Relaxed structures: WMo

Films of WMo with (010) faces were cut to different thicknesses. Each has the bulk's composition, and bare surfaces. Indices refer to the conventional cell of the ordered crystal (Pmm2). On the cubic axes of the simpler crystal in which Mo and W aren't told apart, (010) is of the type {110}. The in-plane lattice was held at the bulk's, and all atoms relaxed.

The (010) surface of WMo (Pmm2), 6.7 Å film, relaxed in PBEsol:
12
Lattice="6.2799 0 0 0 4.4446 0 0 0 17.4452" pbc="T T F"
Mo 0 0 6.571
Mo 3.14 0 6.564
W 1.571 2.222 6.593
W 4.709 2.222 6.583
W 1.577 0 8.723
Mo 4.704 0 8.723
Mo 3.146 2.222 8.723
W 6.273 2.222 8.723
Mo 0 0 10.874
Mo 3.14 0 10.882
W 1.571 2.222 10.853
W 4.709 2.222 10.862

The (010) surface of WMo (Pmm2), 11.1 Å film, relaxed in PBEsol:
20
Lattice="6.2799 0 0 0 4.4446 0 0 0 21.8904" pbc="T T F"
Mo 3.141 0 6.573
Mo 6.279 0 6.579
W 1.571 2.222 6.602
W 4.709 2.222 6.592
W 1.575 0 8.714
Mo 4.707 0 8.706
Mo 3.144 2.222 8.72
W 6.275 2.222 8.725
Mo 3.141 0 10.945
Mo 6.279 0 10.945
W 1.572 2.222 10.945
W 4.707 2.222 10.945
W 1.575 0 13.177
Mo 4.707 0 13.185
Mo 3.144 2.222 13.171
W 6.275 2.222 13.166
Mo 3.141 0 15.317
Mo 6.279 0 15.311
W 1.571 2.222 15.289
W 4.709 2.222 15.298

The (010) surface of WMo (Pmm2), 15.6 Å film, relaxed in PBEsol:
28
Lattice="6.2799 0 0 0 4.4446 0 0 0 26.3356" pbc="T T F"
Mo 3.142 0 6.566
Mo 6.279 0 6.572
W 1.572 2.222 6.598
W 4.708 2.222 6.591
W 1.574 0 8.71
Mo 4.707 0 8.703
Mo 3.143 2.222 8.717
W 6.276 2.222 8.722
Mo 3.142 0 10.943
Mo 6.279 0 10.943
W 1.572 2.222 10.943
W 4.706 2.222 10.943
W 1.574 0 13.168
Mo 4.708 0 13.168
Mo 3.142 2.222 13.168
W 6.276 2.222 13.168
Mo 3.142 0 15.393
Mo 6.279 0 15.393
W 1.572 2.222 15.392
W 4.706 2.222 15.393
W 1.574 0 17.626
Mo 4.707 0 17.633
Mo 3.143 2.222 17.619
W 6.276 2.222 17.614
W 1.572 2.222 19.737
W 4.708 2.222 19.745
Mo 3.142 0 19.769
Mo 6.279 0 19.764

The (010) surface of WMo (Pmm2), 20.0 Å film, relaxed in PBEsol:
36
Lattice="6.2799 0 0 0 4.4446 0 0 0 30.7809" pbc="T T F"
Mo 3.141 0 6.556
Mo 6.278 0 6.561
W 1.571 2.222 6.591
W 4.707 2.222 6.584
W 1.575 0 8.706
Mo 4.707 0 8.7
Mo 3.143 2.222 8.714
W 6.276 2.222 8.718
Mo 3.142 0 10.942
Mo 6.279 0 10.942
W 1.573 2.222 10.942
W 4.707 2.222 10.942
W 1.575 0 13.166
Mo 4.708 0 13.166
Mo 3.142 2.222 13.168
W 6.276 2.222 13.168
Mo 3.142 0 15.39
Mo 6.279 0 15.39
W 1.572 2.222 15.39
W 4.707 2.222 15.39
W 1.575 0 17.615
Mo 4.708 0 17.615
Mo 3.142 2.222 17.612
W 6.276 2.222 17.613
Mo 3.142 0 19.839
Mo 6.279 0 19.838
W 1.573 2.222 19.839
W 4.707 2.222 19.839
W 1.575 0 22.075
Mo 4.707 0 22.08
Mo 3.143 2.222 22.067
W 6.276 2.222 22.063
Mo 3.141 0 24.225
Mo 6.278 0 24.22
W 1.571 2.222 24.19
W 4.707 2.222 24.197
